Magnetic moments of Gd3Ni2CuPb12 (P-62m)

The starting structure is that of Mg4LaCu (P-62m), with La replaced by Gd, the Cu on one of its sites replaced by Ni, and Mg replaced by Pb.

VASP relaxed the atoms and the lattice in PBE+U, with PBE PAW potentials (Ni_pv, Cu, Gd, Pb_d), a 520 eV cutoff, Gaussian smearing of 0.1 eV, U = 6 eV on Gd f and 3×3×6 k-points along the computed cell's own vectors. The spins are collinear and spin–orbit coupling is left out, so no moment has an orbital part. An atom's moment is the part within a sphere round it, so the atoms' moments needn't add up to the cell's. In a test, a search of spin orders like the one below ended with antiparallel spins for three in four known antiferromagnets, and with parallel ones for seven in eight ferromagnets.

Computing times, on virtual CPUs of a shared Intel Xeon server
Method | k-points | Work | Runs | Total CPU time
PBE+U (VASP) | 3×3×6 | 1 cell of 18 atoms, relaxed | 8 | 45 h
A total includes any relaxation, mostly from another method's geometry, and further runs for band edges, spin states, other properties or references, whose cells and meshes can differ.

The PBE+U formation energy is against the pure elements, each relaxed by the same method, and has no fitted corrections. In a test on known compounds, such values lay typically 0.05 eV per atom from measured enthalpies, and over 0.18 in one case of ten. It doesn't show whether the crystal is stable against other compounds.

The crystal is hexagonal (P-62m). Its 18-atom cell in JSON:
{"lattice_angstrom": [[11.6614, 0.0, 0.0], [-5.8307, 10.0991, 0.0], [0.0, 0.0, 4.1707]], "species": ["Ni", "Ni", "Cu", "Gd", "Gd", "Gd", "Pb", "Pb", "Pb", "Pb", "Pb", "Pb", "Pb", "Pb", "Pb", "Pb", "Pb", "Pb"], "fractional": [[0.6667, 0.3333, 0.0], [0.3333, 0.6667, 0.0], [0.0, 0.0, 0.0], [0.0, 0.4615, 0.0], [0.4615, 0.0, 0.0], [0.5385, 0.5385, 0.0], [0.5165, 0.7799, 0.5], [0.2634, 0.4835, 0.5], [0.4835, 0.2634, 0.5], [0.7366, 0.2201, 0.5], [0.8147, 0.8147, 0.5], [0.0, 0.1853, 0.5], [0.1853, 0.0, 0.5], [0.2201, 0.7366, 0.5], [0.0, 0.7494, 0.0], [0.7799, 0.5165, 0.5], [0.2506, 0.2506, 0.0], [0.7494, 0.0, 0.0]]}

Spin moments in μB, in the same order of atoms:
PBE+U: −0.03 −0.03 0.00 7.00 7.00 −7.02 0.00 0.00 0.00 −0.02 0.00 0.00 0.00 −0.02 0.00 0.00 −0.02 0.00

Property | Method and value
Net spin moment of the 18-atom cell | PBE+U gives 7.31 μB
Formation energy | PBE+U gives −0.043 eV/atom
Volume | PBE+U gives 27.29 Å³ per atom

In PBE+U the state given has antiparallel spins that don't cancel, and no gap or one of under 0.1 eV. Its spins started with sizes of 7 μB on Gd. The crystal was first relaxed from a start with the spin of Gd opposed to those of the 3d metals, and two other patterns of signs were then tried at that geometry. The lower lay 8 meV per atom of Gd below the first state, so it was relaxed in its turn and is the one given. The first had parallel spins, with a net moment of 21.99 μB for this cell. So small a difference leaves the true order open. The relaxation kept the symmetry of the atoms and their starting spins. Any distortions of under 0.02 Å were then averaged out.